Trigonal CsKGaInCl6 from first principles

CsKGaInCl6 was derived from Cs2ScInCl6 (R-3) by replacing 50% of the Cs by K in an ordered pattern, then replacing Sc by Ga.

We optimised the atoms and lattice with plane-wave r2SCAN in our DFT code, keeping the symmetry. We then ran the hybrid HSE06 (our DFT code) on the result. For comparison we relaxed it with PBEsol (our DFT code).

Computing times, on virtual CPUs of a shared AMD EPYC server
Method | k-points | One run
r2SCAN (our DFT code) | 5×5×5 | 1.8 min on 1 CPU
PBEsol (our DFT code) | 5×5×5 | 53 s on 1 CPU
r2SCAN+D3(BJ) (our DFT code) | 5×5×5 | 64 s on 1 CPU
PBE0 (VASP) | 3×3×3 | not given
HSE06 (our DFT code) | 3×3×3 | 73 s on 1 CPU
One run is the wall time to compute the 10-atom cell from scratch, at fixed geometry with those k-points, plus any analysis of its bands, orbitals and charges, which differs between methods.

The crystal is trigonal (R3). Its primitive cell in extended XYZ format, in Å:
10
Lattice="3.8388 2.2163 5.9233 -3.8388 2.2163 5.9233 0 -4.4326 5.9233" pbc="T T T"
Cl 2.383 0.934 7.356
Cl -2.465 -0.817 10.514
Cl -2 1.597 7.356
Cl 1.94 -1.726 10.514
Cl -0.383 -2.53 7.356
Cl 0.525 2.543 10.514
Ga 0 0 0.019
In 0 0 8.904
K 0 0 4.133
Cs 0 0 13.297

Property | Method and value
Band gap (eV) | r2SCAN gives 2.04, HSE06 gives 2.54, PBEsol gives 1.49
Formation energy (eV/atom) | r2SCAN gives −1.639, PBEsol gives −1.460
Volume per atom (Å³) | r2SCAN gives 30.24, PBEsol gives 29.27
Mean static permittivity | r2SCAN gives 14.8, PBEsol gives 14.9
Bulk modulus (GPa) | PBEsol gives 21
Harmonic-mean electron mass (m_e) | r2SCAN gives 0.413, PBEsol gives 0.377

In r2SCAN the gap is indirect; the valence edge is mainly In s and Cl p. PBE0 typically makes a semiconductor's gap 0.5 eV too wide. The hybrid PBE0 in the program VASP disagrees on the band gap, giving 3.26 eV. TASK in the program GPAW has no result, as it didn't converge within the allowed steps.

At 0 K, r2SCAN finds no imaginary vibration at the zone centre, though the machine-learned potential PET-MAD-S 1.6 finds a vibration that is very soft or unstable.